Crystal record: MgCdZnCuO4 (Pm)

MgCdZnCuO4 was built from MgCdZn2O4 (Pm; itself made from ZnO by substitution) by replacing 50% of the Zn by Cu in an ordered pattern.

Method
The DFT code relaxed the cell in PBEsol, with the DFT code's soft PAW datasets, plane waves to 420 eV, Gaussian smearing of 0.1 eV. That geometry also served for r2SCAN. A copy was also relaxed with the machine-learned potential SevenNet-l3i5.

Computing times, on virtual CPUs of a shared Intel Xeon (Granite Rapids) server
Method | k-points | One run
PBEsol | 7×11×6 | 77 s on 8 CPUs
r2SCAN | 7×11×6 | 3 min on 6 CPUs
HSE06 | 4×6×4 | 5.3 min on 8 CPUs
SevenNet-l3i5 | n/a | under 1 s on 1 CPU
One run is the wall time to compute the 8-atom cell from scratch, at fixed geometry with those k-points, plus any analysis of its bands, orbitals and charges, which differs between methods.

PBEsol often misses the gap of magnetic compounds like this one. The spins were started parallel, and another order may lie lower.

Properties
Property | Method and value
Formation energy (eV/atom) | PBEsol gives −1.329, SevenNet-l3i5 gives −1.310
Spin moment per atom (μB) | PBEsol gives 0.12, r2SCAN gives 0.12
Volume per atom (Å³) | PBEsol gives 12.62, SevenNet-l3i5 gives 13.32
Bulk modulus (GPa) | SevenNet-l3i5 gives 102

It has no band gap in PBEsol, and the states at the Fermi level are mainly Cu d and O p.

Stability
At 0 K, SevenNet-l3i5 finds no imaginary vibration in a supercell of 32 atoms. Its PBEsol energy of mixing from MgCdZn2O4 and MgCdCu2O4 in the Pm structure is +18 meV/atom.

Structure
The crystal is monoclinic (Pm). Its primitive cell in JSON:
{"lattice_angstrom": [[5.2128, 0.0, 0.0077], [0.0, 3.3103, 0.0], [0.0093, 0.0, 5.8523]], "species": ["O", "O", "O", "O", "Mg", "Cu", "Zn", "Cd"], "fractional": [[0.9252, 0.0, 0.3374], [0.3598, 0.5, 0.1395], [0.8786, 0.5, 0.8282], [0.3789, 0.0, 0.6887], [0.4961, 0.5, 0.8315], [0.9844, 0.5, 0.1618], [0.0017, 0.0, 0.6756], [0.4965, 0.0, 0.3371]]}